Relaxed structures: Cd3HgS3Se

In Cd3HgS3Se, every Cd atom was replaced by Mg or Zn. Each began in the structure of Cd3HgS3Se, and the atoms and the lattice relaxed within its symmetry.

Cd3HgS3Se (Amm2), relaxed in PBEsol (GPAW):
{"group": "Amm2", "cell": {"a": 4.175, "b": 8.345, "c": 11.79}, "sites": [["Cd", "2b", 0.5, 0, 0.0063], ["Cd", "4d", 0, 0.2441, 0.2469], ["Hg", "2b", 0.5, 0, 0.4998], ["S", "2a", 0, 0, 0.3734], ["S", "4e", 0.5, 0.2494, 0.1262], ["Se", "2a", 0, 0, 0.8743]]}

Cd3HgS3Se (Amm2), relaxed in PBEsol+U (VASP):
{"group": "Amm2", "cell": {"a": 4.185, "b": 8.363, "c": 11.814}, "sites": [["Cd", "2b", 0.5, 0, 0.0064], ["Cd", "4d", 0, 0.244, 0.2469], ["Hg", "2b", 0.5, 0, 0.4996], ["S", "2a", 0, 0, 0.3741], ["S", "4e", 0.5, 0.2499, 0.6259], ["Se", "2a", 0, 0, 0.8744]]}

Mg3HgS3Se (Amm2), relaxed in PBEsol+U (VASP):
{"group": "Amm2", "cell": {"a": 4.104, "b": 8.167, "c": 11.49}, "sites": [["Hg", "2b", 0.5, 0, 0.5001], ["Mg", "2b", 0.5, 0, 0.0059], ["Mg", "4d", 0, 0.2461, 0.2463], ["S", "2a", 0, 0, 0.3679], ["S", "4e", 0.5, 0.2441, 0.1291], ["Se", "2a", 0, 0, 0.8753]]}

Mg3HgS3Se (Amm2), relaxed in r2SCAN (VASP):
{"group": "Amm2", "cell": {"a": 4.108, "b": 8.191, "c": 11.541}, "sites": [["Hg", "2b", 0.5, 0, 0.5008], ["Mg", "2b", 0.5, 0, 0.0054], ["Mg", "4d", 0, 0.2462, 0.2466], ["S", "2a", 0, 0, 0.3664], ["S", "4e", 0.5, 0.2422, 0.1297], ["Se", "2a", 0, 0, 0.8749]]}

Mg3HgS3Se (Amm2), relaxed in HSE06 (VASP):
{"group": "Amm2", "cell": {"a": 4.108, "b": 8.192, "c": 11.554}, "sites": [["Hg", "2b", 0.5, 0, 0.5005], ["Mg", "2b", 0.5, 0, 0.0057], ["Mg", "4d", 0, 0.2457, 0.2466], ["S", "2a", 0, 0, 0.3672], ["S", "4e", 0.5, 0.2431, 0.1292], ["Se", "2a", 0, 0, 0.8749]]}

Zn3HgS3Se (Amm2), relaxed in PBEsol (GPAW):
{"group": "Amm2", "cell": {"a": 3.916, "b": 7.868, "c": 11.15}, "sites": [["Hg", "2b", 0.5, 0, 0.5033], ["S", "2a", 0, 0, 0.3607], ["S", "4e", 0.5, 0.2363, 0.1318], ["Se", "2a", 0, 0, 0.8735], ["Zn", "2b", 0.5, 0, 0.0054], ["Zn", "4d", 0, 0.2443, 0.2468]]}

Zn3HgS3Se (Amm2), relaxed in PBEsol+U (VASP):
{"group": "Amm2", "cell": {"a": 3.894, "b": 7.822, "c": 11.08}, "sites": [["Hg", "2b", 0.5, 0, 0.5035], ["S", "2a", 0, 0, 0.3595], ["S", "4e", 0.5, 0.2352, 0.1323], ["Se", "2a", 0, 0, 0.8736], ["Zn", "2b", 0.5, 0, 0.0055], ["Zn", "4d", 0, 0.2442, 0.2466]]}

Zn3HgS3Se (Amm2), relaxed in r2SCAN (VASP):
{"group": "Amm2", "cell": {"a": 3.938, "b": 7.915, "c": 11.217}, "sites": [["Hg", "2b", 0.5, 0, 0.5037], ["S", "2a", 0, 0, 0.3606], ["S", "4e", 0.5, 0.2359, 0.1318], ["Se", "2a", 0, 0, 0.8734], ["Zn", "2b", 0.5, 0, 0.0049], ["Zn", "4d", 0, 0.2441, 0.2469]]}

Mg3HgS3Se (Amm2), held on the lattice of Cd3HgS3Se, relaxed in PBEsol (GPAW):
{"group": "Amm2", "cell": {"a": 4.175, "b": 8.345, "c": 11.79}, "sites": [["Hg", "2b", 0.5, 0, 0.5003], ["Mg", "2b", 0.5, 0, 0.0059], ["Mg", "4d", 0, 0.2457, 0.2467], ["S", "2a", 0, 0, 0.3682], ["S", "4e", 0.5, 0.2441, 0.1286], ["Se", "2a", 0, 0, 0.875]]}

Mg3HgS3Se (Amm2), held on the lattice of Cd3HgS3Se, relaxed in PBEsol+U (VASP):
{"group": "Amm2", "cell": {"a": 4.185, "b": 8.363, "c": 11.814}, "sites": [["Hg", "2b", 0.5, 0, 0.5002], ["Mg", "2b", 0.5, 0, 0.0059], ["Mg", "4d", 0, 0.2458, 0.2467], ["S", "2a", 0, 0, 0.3684], ["S", "4e", 0.5, 0.2442, 0.1285], ["Se", "2a", 0, 0, 0.875]]}

Mg3HgS3Se (Amm2), held on the lattice of Cd3HgS3Se, relaxed in r2SCAN (VASP):
{"group": "Amm2", "cell": {"a": 4.219, "b": 8.431, "c": 11.908}, "sites": [["Hg", "2b", 0.5, 0, 0.5004], ["Mg", "2b", 0.5, 0, 0.0056], ["Mg", "4d", 0, 0.2459, 0.2468], ["S", "2a", 0, 0, 0.3667], ["S", "4e", 0.5, 0.2423, 0.1293], ["Se", "2a", 0, 0, 0.875]]}

Mg3HgS3Se (Amm2), held on the lattice of Cd3HgS3Se, relaxed in HSE06 (VASP):
{"group": "Amm2", "cell": {"a": 4.218, "b": 8.43, "c": 11.934}, "sites": [["Hg", "2b", 0.5, 0, 0.5003], ["Mg", "2b", 0.5, 0, 0.0058], ["Mg", "4d", 0, 0.2454, 0.2468], ["S", "2a", 0, 0, 0.3678], ["S", "4e", 0.5, 0.2434, 0.1287], ["Se", "2a", 0, 0, 0.875]]}
